Relaxed structures: La2Sb

Films of La2Sb were cut with (001), (100) or (101) faces. Each has the bulk's composition, and bare surfaces. The in-plane lattice was held at the bulk's, and all atoms relaxed.

The (001) surface of La2Sb (P4/nmm), 9.0 Å film, relaxed in r2SCAN:
6
Lattice="4.6837 0 0 0 4.6837 0 0 0 19.4883" pbc="T T F"
La 0 2.342 6.621
Sb 2.342 0 7.159
La 0 0 9.744
La 2.342 2.342 9.744
Sb 0 2.342 12.329
La 2.342 0 12.868

The (001) surface of La2Sb (P4/nmm), 9.0 Å film, relaxed in PBEsol:
6
Lattice="4.5914 0 0 0 4.5914 0 0 0 19.4883" pbc="T T F"
La 0 2.296 6.632
Sb 2.296 0 7.213
La 0 0 9.744
La 2.296 2.296 9.744
Sb 0 2.296 12.275
La 2.296 0 12.856

The (100) surface of La2Sb (P4/nmm), 9.2 Å film, relaxed in r2SCAN:
12
Lattice="4.6837 0 0 0 9.159 0 0 0 19.8962" pbc="T T F"
La 2.342 0.256 6.257
La 0 5.742 6.605
Sb 0 2.519 6.691
Sb 2.342 6.664 8.595
La 0 9.085 8.764
La 2.342 3.27 8.954
La 0 5.889 10.942
La 2.342 0.074 11.132
Sb 0 2.495 11.301
Sb 2.342 6.64 13.206
La 2.342 3.417 13.291
La 0 8.903 13.639

The (100) surface of La2Sb (P4/nmm), 9.2 Å film, relaxed in PBEsol:
12
Lattice="4.5914 0 0 0 9.0219 0 0 0 19.8962" pbc="T T F"
La 2.296 0.147 6.446
La 0 5.639 6.63
Sb 0 2.477 6.742
Sb 2.296 6.566 8.631
La 0 8.972 8.741
La 2.296 3.236 8.974
La 0 5.785 10.922
La 2.296 0.05 11.155
Sb 0 2.456 11.265
Sb 2.296 6.545 13.154
La 2.296 3.383 13.266
La 0 8.875 13.45
